Relaxed structures: BiGaCl6

In BiGaCl6, every Bi atom was replaced by As, Y or Sb. Each began in the structure of BiGaCl6, and the atoms and the lattice relaxed within its symmetry.

AsGaCl6 (R-3), unstable to distortion according to a learned potential, relaxed in PBEsol (GPAW):
{"group": "R-3", "cell": {"a": 6.092, "c": 16.546}, "sites": [["As", "3a", 0, 0, 0], ["Cl", "18f", 0.0006, 0.323, 0.4185], ["Ga", "3b", 0, 0, 0.5]]}

AsGaCl6 (R-3), unstable to distortion according to a learned potential, relaxed in r2SCAN (VASP):
{"group": "R-3", "cell": {"a": 6.125, "c": 16.666}, "sites": [["As", "3a", 0, 0, 0], ["Cl", "18f", 0.0026, 0.6811, 0.5812], ["Ga", "3b", 0, 0, 0.5]]}

YGaCl6 (R-3), relaxed in PBEsol (GPAW):
{"group": "R-3", "cell": {"a": 6.209, "c": 17.13}, "sites": [["Cl", "18f", 0.0068, 0.3177, 0.4207], ["Ga", "3b", 0, 0, 0.5], ["Y", "3a", 0, 0, 0]]}

YGaCl6 (R-3), relaxed in r2SCAN (VASP):
{"group": "R-3", "cell": {"a": 6.261, "c": 17.26}, "sites": [["Cl", "18f", 0.0041, 0.6907, 0.4212], ["Ga", "3b", 0, 0, 0.5], ["Y", "3a", 0, 0, 0]]}

SbGaCl6 (R-3), unstable to distortion according to a learned potential, relaxed in HSE06 (VASP):
{"group": "R-3", "cell": {"a": 6.335, "c": 17.194}, "sites": [["Cl", "18f", 0.0008, 0.6913, 0.4211], ["Ga", "3b", 0, 0, 0.5], ["Sb", "3a", 0, 0, 0]]}

YGaCl6 (R-3), held on the lattice of BiGaCl6, relaxed in HSE06 (VASP):
{"group": "R-3", "cell": {"a": 6.38, "c": 17.391}, "sites": [["Cl", "18f", 0.0098, 0.3106, 0.5787], ["Ga", "3b", 0, 0, 0.5], ["Y", "3a", 0, 0, 0]]}

YGaCl6 (R-3), held on the lattice of BiGaCl6, relaxed in PBEsol (GPAW):
{"group": "R-3", "cell": {"a": 6.276, "c": 17.261}, "sites": [["Cl", "18f", 0.0006, 0.6891, 0.5792], ["Ga", "3b", 0, 0, 0.5], ["Y", "3a", 0, 0, 0]]}

YGaCl6 (R-3), held on the lattice of BiGaCl6, relaxed in r2SCAN (VASP):
{"group": "R-3", "cell": {"a": 6.312, "c": 17.392}, "sites": [["Cl", "18f", 0.0014, 0.6915, 0.5787], ["Ga", "3b", 0, 0, 0.5], ["Y", "3a", 0, 0, 0]]}
